Relaxed structures: Sc2NiAg

One point defect at a time was put into Sc2NiAg: Sc vacancy; Ag-on-Sc antisite. The perfect cell has 32 atoms. Its lattice was held, and the atoms relaxed.

A neutral Sc vacancy in Sc2NiAg (P4/mmm), 32-atom cell, relaxed in r2SCAN:
{"group": "I4mm", "cell": {"a": 9.09, "c": 13.738}, "sites": [["Ag", "8d", 0, 0.2342, 0.7489], ["Ag", "8d", 0, 0.2357, 0.2473], ["Ni", "8d", 0, 0.2529, 0.4983], ["Ni", "8d", 0, 0.292, 0.9947], ["Sc", "2a", 0, 0, 0.3911], ["Sc", "2a", 0, 0, 0.6047], ["Sc", "2a", 0, 0, 0.977], ["Sc", "4b", 0, 0.5, 0.1181], ["Sc", "4b", 0, 0.5, 0.3751], ["Sc", "8c", 0.2399, 0.2399, 0.1064], ["Sc", "8c", 0.2443, 0.2443, 0.8868]]}

A neutral Sc vacancy in Sc2NiAg (P4/mmm), 32-atom cell, relaxed in PBEsol:
{"group": "I4mm", "cell": {"a": 9.011, "c": 13.609}, "sites": [["Ag", "8d", 0, 0.2335, 0.7495], ["Ag", "8d", 0, 0.2349, 0.247], ["Ni", "8d", 0, 0.2546, 0.4985], ["Ni", "8d", 0, 0.2916, 0.9946], ["Sc", "2a", 0, 0, 0.3914], ["Sc", "2a", 0, 0, 0.605], ["Sc", "2a", 0, 0, 0.9739], ["Sc", "4b", 0, 0.5, 0.119], ["Sc", "4b", 0, 0.5, 0.3744], ["Sc", "8c", 0.2404, 0.2404, 0.107], ["Sc", "8c", 0.2452, 0.2452, 0.8863]]}

A neutral Sc vacancy in Sc2NiAg (P4/mmm), 32-atom cell, relaxed in r2SCAN+rVV10:
{"group": "I4mm", "cell": {"a": 9.058, "c": 13.667}, "sites": [["Ag", "8d", 0, 0.2337, 0.7492], ["Ag", "8d", 0, 0.2351, 0.2469], ["Ni", "8d", 0, 0.253, 0.4983], ["Ni", "8d", 0, 0.2921, 0.9947], ["Sc", "2a", 0, 0, 0.391], ["Sc", "2a", 0, 0, 0.6049], ["Sc", "2a", 0, 0, 0.9766], ["Sc", "4b", 0, 0.5, 0.1187], ["Sc", "4b", 0, 0.5, 0.3745], ["Sc", "8c", 0.24, 0.24, 0.1067], ["Sc", "8c", 0.2445, 0.2445, 0.8865]]}

A neutral Ag-on-Sc antisite in Sc2NiAg (P4/mmm), 32-atom cell, relaxed in r2SCAN:
{"group": "I4mm", "cell": {"a": 9.09, "c": 13.738}, "sites": [["Ag", "2a", 0, 0, 0.1146], ["Ag", "8d", 0, 0.2415, 0.7494], ["Ag", "8d", 0, 0.246, 0.2513], ["Ni", "8d", 0, 0.251, 0.5029], ["Ni", "8d", 0, 0.2732, 0.9937], ["Sc", "2a", 0, 0, 0.3929], ["Sc", "2a", 0, 0, 0.6104], ["Sc", "2a", 0, 0, 0.9124], ["Sc", "4b", 0, 0.5, 0.1129], ["Sc", "4b", 0, 0.5, 0.3823], ["Sc", "8c", 0.2409, 0.2409, 0.1095], ["Sc", "8c", 0.2498, 0.2498, 0.888]]}

A neutral Ag-on-Sc antisite in Sc2NiAg (P4/mmm), 32-atom cell, relaxed in PBEsol:
{"group": "I4mm", "cell": {"a": 9.011, "c": 13.609}, "sites": [["Ag", "2a", 0, 0, 0.1127], ["Ag", "8d", 0, 0.2419, 0.7494], ["Ag", "8d", 0, 0.2453, 0.2512], ["Ni", "8d", 0, 0.2522, 0.5028], ["Ni", "8d", 0, 0.2712, 0.9942], ["Sc", "2a", 0, 0, 0.3928], ["Sc", "2a", 0, 0, 0.6106], ["Sc", "2a", 0, 0, 0.9093], ["Sc", "4b", 0, 0.5, 0.1133], ["Sc", "4b", 0, 0.5, 0.3821], ["Sc", "8c", 0.2414, 0.2414, 0.1104], ["Sc", "8c", 0.25, 0.25, 0.8879]]}

A neutral Ag-on-Sc antisite in Sc2NiAg (P4/mmm), 32-atom cell, relaxed in r2SCAN+rVV10:
{"group": "I4mm", "cell": {"a": 9.058, "c": 13.667}, "sites": [["Ag", "2a", 0, 0, 0.1142], ["Ag", "8d", 0, 0.2417, 0.7494], ["Ag", "8d", 0, 0.2457, 0.2512], ["Ni", "8d", 0, 0.2511, 0.5029], ["Ni", "8d", 0, 0.2723, 0.9939], ["Sc", "2a", 0, 0, 0.3927], ["Sc", "2a", 0, 0, 0.6107], ["Sc", "2a", 0, 0, 0.9112], ["Sc", "4b", 0, 0.5, 0.1133], ["Sc", "4b", 0, 0.5, 0.382], ["Sc", "8c", 0.241, 0.241, 0.11], ["Sc", "8c", 0.2498, 0.2498, 0.8877]]}
